Relaxed structures: HfTiAsP

Films of HfTiAsP with (11-20) faces were cut to different thicknesses. Each has the bulk's composition, and bare surfaces. The in-plane lattice was held at the bulk's, and all atoms relaxed.

The (11-20) surface of HfTiAsP (P-3m1), 3.6 Å film, relaxed in PBEsol:
16
Lattice="12.1467 0 0 0 6.2334 0 0 0 14.7991" pbc="T T F"
As 8.963 0.138 6.077
As 3.184 6.095 6.077
P 0 3.117 6.226
P 6.073 3.117 6.346
Hf 1.574 1.493 7.319
Ti 4.625 1.496 7.32
Ti 7.522 4.737 7.32
Hf 10.573 4.741 7.319
Ti 7.522 1.621 7.479
Hf 10.573 1.624 7.481
Hf 1.574 4.609 7.481
Ti 4.625 4.613 7.479
P 6.073 0 8.453
P 0 0 8.573
As 3.184 2.979 8.722
As 8.963 3.255 8.722

The (11-20) surface of HfTiAsP (P-3m1), 3.6 Å film, relaxed in r2SCAN (doubtful):
16
Lattice="12.2056 0 0 0 6.3051 0 0 0 14.7991" pbc="T T F"
As 9.011 0.002 6.08
As 3.195 6.303 6.08
P 0 3.153 6.236
P 6.103 3.153 6.333
Hf 1.582 1.575 7.398
Ti 4.654 1.575 7.399
Ti 7.551 1.577 7.401
Hf 10.623 1.577 7.401
Hf 1.582 4.728 7.401
Ti 4.654 4.728 7.401
Ti 7.551 4.73 7.399
Hf 10.623 4.73 7.398
P 6.103 0 8.466
P 0 0 8.563
As 3.195 3.151 8.719
As 9.011 3.154 8.719

The (11-20) surface of HfTiAsP (P-3m1), 5.4 Å film, relaxed in PBEsol:
24
Lattice="12.1467 0 0 0 6.2334 0 0 0 16.5983" pbc="T T F"
P 0 3.117 6.312
As 8.96 0.806 6.377
P 6.073 3.117 6.422
As 3.187 5.427 6.377
Hf 1.431 1.11 6.699
Hf 10.716 5.124 6.699
Ti 4.774 1.132 6.779
Ti 7.373 5.102 6.779
P 0 0 8.299
P 6.073 0 8.299
Ti 7.419 1.946 8.299
Hf 10.677 1.965 8.299
As 3.151 2.226 8.299
As 8.996 4.007 8.299
Hf 1.469 4.268 8.299
Ti 4.728 4.287 8.299
Ti 4.774 1.132 9.819
Ti 7.373 5.102 9.819
Hf 1.431 1.11 9.899
Hf 10.716 5.124 9.899
As 8.96 0.806 10.222
P 6.073 3.117 10.176
As 3.187 5.427 10.222
P 0 3.117 10.286

The (11-20) surface of HfTiAsP (P-3m1), 5.4 Å film, relaxed in r2SCAN:
24
Lattice="12.2056 0 0 0 6.3051 0 0 0 16.5983" pbc="T T F"
As 9.013 0.777 6.324
P 0 3.153 6.315
As 3.193 5.528 6.324
P 6.103 3.153 6.428
Hf 1.437 1.14 6.704
Hf 10.769 5.165 6.704
Ti 4.786 1.161 6.791
Ti 7.42 5.144 6.791
P 0 0 8.299
P 6.103 0 8.299
Ti 7.467 1.944 8.299
Hf 10.717 1.954 8.299
As 3.152 2.287 8.299
As 9.054 4.018 8.299
Hf 1.489 4.351 8.299
Ti 4.738 4.361 8.299
Ti 4.786 1.161 9.808
Ti 7.42 5.144 9.808
Hf 1.437 1.14 9.895
Hf 10.769 5.165 9.895
P 6.103 3.153 10.171
As 9.013 0.777 10.275
P 0 3.153 10.283
As 3.193 5.528 10.275

The (11-20) surface of HfTiAsP (P-3m1), 7.2 Å film, relaxed in PBEsol:
32
Lattice="12.1467 0 0 0 6.2334 0 0 0 18.3974" pbc="T T F"
P 0 3.117 6.223
As 8.951 0.774 6.402
P 6.073 3.117 6.384
As 3.196 5.46 6.402
Hf 1.423 1.105 6.784
Hf 10.724 5.128 6.784
Ti 4.789 1.134 6.891
Ti 7.358 5.099 6.891
Hf 10.694 2.026 8.138
Hf 1.453 4.207 8.138
Ti 7.404 2.018 8.186
Ti 4.743 4.216 8.186
P 0 0 8.444
As 3.149 2.164 8.387
As 8.998 4.069 8.387
P 6.073 0 8.471
P 6.073 3.117 9.926
As 8.998 0.952 10.01
P 0 3.117 9.953
As 3.149 5.281 10.01
Ti 4.743 1.099 10.212
Ti 7.404 5.134 10.212
Hf 1.453 1.091 10.259
Hf 10.694 5.143 10.259
Ti 7.358 1.982 11.506
Ti 4.789 4.251 11.506
Hf 10.724 2.012 11.613
Hf 1.423 4.222 11.613
P 6.073 0 12.013
As 3.196 2.343 11.995
As 8.951 3.89 11.995
P 0 0 12.175

The (11-20) surface of HfTiAsP (P-3m1), 7.2 Å film, relaxed in r2SCAN:
32
Lattice="12.2056 0 0 0 6.3051 0 0 0 18.3974" pbc="T T F"
P 0 3.153 6.218
As 9.005 0.751 6.341
As 3.2 5.554 6.341
P 6.103 3.153 6.37
Hf 1.43 1.13 6.774
Hf 10.776 5.175 6.774
Ti 4.809 1.16 6.884
Ti 7.397 5.145 6.884
Hf 10.737 2.03 8.126
Hf 1.469 4.275 8.126
Ti 7.448 2.027 8.164
Ti 4.757 4.278 8.164
P 0 0 8.433
As 3.154 2.206 8.366
As 9.052 4.099 8.366
P 6.103 0 8.463
P 6.103 3.153 9.935
As 9.052 0.946 10.032
P 0 3.153 9.964
As 3.154 5.359 10.032
Ti 4.757 1.126 10.233
Ti 7.448 5.179 10.233
Hf 1.469 1.122 10.272
Hf 10.737 5.183 10.272
Ti 7.397 1.993 11.514
Ti 4.809 4.312 11.514
Hf 10.776 2.022 11.623
Hf 1.43 4.283 11.623
P 6.103 0 12.027
As 3.2 2.402 12.056
As 9.005 3.903 12.056
P 0 0 12.179

The (11-20) surface of HfTiAsP (P-3m1), 9.0 Å film, relaxed in PBEsol:
40
Lattice="12.1467 0 0 0 6.2334 0 0 0 20.1966" pbc="T T F"
P 0 3.117 6.265
As 8.949 0.823 6.389
P 6.073 3.117 6.41
As 3.198 5.411 6.389
Hf 1.482 1.127 6.717
Hf 10.665 5.106 6.717
Ti 4.766 1.134 6.828
Ti 7.381 5.1 6.828
Ti 7.386 1.99 8.225
Hf 10.686 2.01 8.174
Hf 1.461 4.223 8.174
Ti 4.761 4.243 8.225
P 0 0 8.285
P 6.073 0 8.367
As 3.167 2.173 8.379
As 8.98 4.06 8.379
Hf 1.399 1.026 10.098
Ti 4.795 1.023 10.098
As 8.985 1.038 10.098
P 0 3.117 10.098
P 6.073 3.117 10.098
As 3.162 5.196 10.098
Ti 7.352 5.211 10.098
Hf 10.748 5.208 10.098
P 6.073 0 11.829
As 3.167 2.173 11.817
As 8.98 4.06 11.817
P 0 0 11.912
Ti 7.386 1.99 11.971
Hf 10.686 2.01 12.023
Hf 1.461 4.223 12.023
Ti 4.761 4.243 11.971
Ti 4.766 1.134 13.369
Ti 7.381 5.1 13.369
Hf 1.482 1.127 13.479
Hf 10.665 5.106 13.479
As 8.949 0.823 13.807
P 6.073 3.117 13.787
As 3.198 5.411 13.807
P 0 3.117 13.931

The (11-20) surface of HfTiAsP (P-3m1), 9.0 Å film, relaxed in r2SCAN:
40
Lattice="12.2056 0 0 0 6.3051 0 0 0 20.1966" pbc="T T F"
P 0 3.153 6.244
As 9.003 0.794 6.306
As 3.203 5.511 6.306
P 6.103 3.153 6.384
Hf 1.479 1.151 6.701
Hf 10.727 5.154 6.701
Ti 4.79 1.159 6.811
Ti 7.415 5.147 6.811
Hf 10.721 2.001 8.128
Hf 1.484 4.304 8.128
Ti 7.434 1.979 8.179
Ti 4.771 4.326 8.179
P 0 0 8.275
As 3.171 2.214 8.348
As 9.035 4.091 8.348
P 6.103 0 8.351
Hf 1.409 1.044 10.098
Ti 4.813 1.028 10.098
As 9.041 1.034 10.098
P 0 3.153 10.098
P 6.103 3.153 10.098
As 3.164 5.271 10.098
Ti 7.392 5.277 10.098
Hf 10.797 5.262 10.098
P 6.103 0 11.846
As 3.171 2.214 11.848
As 9.035 4.091 11.848
P 0 0 11.922
Ti 7.434 1.979 12.018
Ti 4.771 4.326 12.018
Hf 10.721 2.001 12.069
Hf 1.484 4.304 12.069
Ti 4.79 1.159 13.385
Ti 7.415 5.147 13.385
Hf 1.479 1.151 13.496
Hf 10.727 5.154 13.496
P 6.103 3.153 13.813
As 9.003 0.794 13.89
As 3.203 5.511 13.89
P 0 3.153 13.952
